Relaxed structures: Sr2SnO4

In Sr2SnO4, one Sr atom in 8 was replaced by Rb, In or Hf. All runs used one cell of 28 atoms, in which the atoms and the lattice relaxed.

Rb substituting for Sr in Sr2SnO4 (Cmce), 1 in 8, spin-polarized, relaxed in HSE06:
28
Lattice="2.8977 -6.3028 0.0057 5.7731 -0.0154 5.8231 -5.7619 0.0106 5.8118" pbc="T T T"
O 1.498 -6.19 1.453
O 2.835 -2.062 2.723
Sr 2.883 -4.486 3.041
Sr 0.067 -1.884 2.99
O 0.081 -4.34 3.231
O -1.394 -0.269 4.323
O 1.456 -0.105 4.35
O -2.655 -4.197 5.487
O 2.721 -4.258 5.594
Sn 2.927 -6.271 5.816
Sn -2.828 -6.169 5.768
Sr 0.069 -4.452 5.826
Rb 5.793 -4.327 5.781
Sr -2.704 -1.828 5.928
Sr 2.825 -1.818 5.87
O 0.08 -2.026 5.976
O 5.339 -1.83 6.357
O 1.431 -6.27 7.21
O -1.446 -6.162 7.28
O 4.244 -6.144 7.392
O 2.838 -2.059 8.406
Sr 0.035 -1.83 8.554
Sn 0.032 -6.283 8.717
Sr 2.823 -4.419 8.718
O 0.101 -4.242 8.689
Sn 2.869 -0.06 8.762
O -1.319 -0.149 10.069
O 1.498 -0.456 10.286

Rb substituting for Sr in Sr2SnO4 (Cmce), 1 in 8, spin-polarized, relaxed in PBEsol:
28
Lattice="2.9125 -6.2765 0.0008 5.7743 -0.0238 5.8308 -5.7685 0.0255 5.8249" pbc="T T T"
O 1.469 -6.075 1.451
O 4.283 -6.089 1.519
O 2.805 -2.075 2.688
Sr 0.099 -1.863 2.95
Sr 2.871 -4.473 3.057
O 0.151 -4.297 3.248
O -1.368 -0.311 4.307
O 1.481 -0.135 4.389
O -4.239 -0.454 4.509
O -2.627 -4.174 5.44
O 2.721 -4.227 5.581
Sn -2.823 -6.151 5.781
Sn 2.941 -6.248 5.827
Sr 0.069 -4.429 5.844
Rb 5.791 -4.305 5.766
Sr -2.684 -1.835 5.94
Sr 2.858 -1.815 5.879
O 0.077 -2.033 6.032
O 5.351 -1.835 6.366
O 1.407 -6.231 7.189
O 4.216 -6.069 7.448
O 2.808 -2.054 8.378
Sr 0.05 -1.813 8.575
Sn 0.036 -6.25 8.73
Sr 2.782 -4.395 8.729
O 0.147 -4.199 8.717
Sn 2.861 -0.061 8.785
O -1.308 -0.178 10.061

Rb substituting for Sr in Sr2SnO4 (Cmce), 1 in 8, spin-polarized, relaxed in r2SCAN:
28
Lattice="2.8934 -6.3209 0.0058 5.7757 -0.0104 5.8237 -5.7587 0.008 5.8067" pbc="T T T"
O 1.508 -6.178 1.481
O 2.862 -2.069 2.753
Sr 2.908 -4.493 3.035
Sr 0.037 -1.887 2.981
O 0.047 -4.347 3.205
O -1.413 -0.238 4.343
O 1.438 -0.096 4.332
O -2.647 -4.213 5.504
O 2.729 -4.263 5.618
Sn 2.923 -6.29 5.814
Sn -2.832 -6.196 5.767
Sr 0.07 -4.467 5.829
Rb 5.79 -4.337 5.782
Sr -2.72 -1.833 5.922
Sr 2.832 -1.822 5.857
O 0.071 -2.038 5.954
O 5.354 -1.835 6.331
O 1.446 -6.293 7.226
O -1.426 -6.215 7.256
O 4.261 -6.196 7.373
O 2.896 -2.068 8.424
Sr 0.012 -1.835 8.557
Sn 0.031 -6.3 8.715
Sr 2.849 -4.438 8.708
O 0.072 -4.249 8.664
Sn 2.872 -0.058 8.76
O -1.333 -0.123 10.081
O 1.484 -0.453 10.257

Rb substituting for Sr in Sr2SnO4 (Cmce), 1 in 8, spin-polarized, relaxed in r2SCAN+D3(BJ):
28
Lattice="2.8823 -6.3045 0.006 5.7536 -0.0105 5.8037 -5.7345 0.0088 5.7847" pbc="T T T"
O 1.502 -6.167 1.474
O 2.851 -2.067 2.746
Sr 2.897 -4.478 3.022
Sr 0.034 -1.883 2.972
O 0.045 -4.331 3.19
O -1.407 -0.23 4.327
O 1.435 -0.095 4.318
O -2.635 -4.198 5.488
O 2.721 -4.247 5.602
Sn -2.82 -6.178 5.746
Sn 2.913 -6.272 5.793
Sr 0.07 -4.453 5.806
Rb 5.772 -4.326 5.761
Sr 2.822 -1.817 5.835
O 0.07 -2.034 5.929
Sr -2.712 -1.829 5.899
O 5.34 -1.841 6.304
O 1.443 -6.274 7.202
O -1.419 -6.202 7.23
O 4.249 -6.182 7.344
O 2.89 -2.067 8.4
Sr 0.012 -1.833 8.529
O 0.071 -4.234 8.632
Sn 0.032 -6.283 8.684
Sr 2.846 -4.425 8.674
Sn 2.864 -0.057 8.727
O -1.327 -0.121 10.046
O 1.479 -0.449 10.218
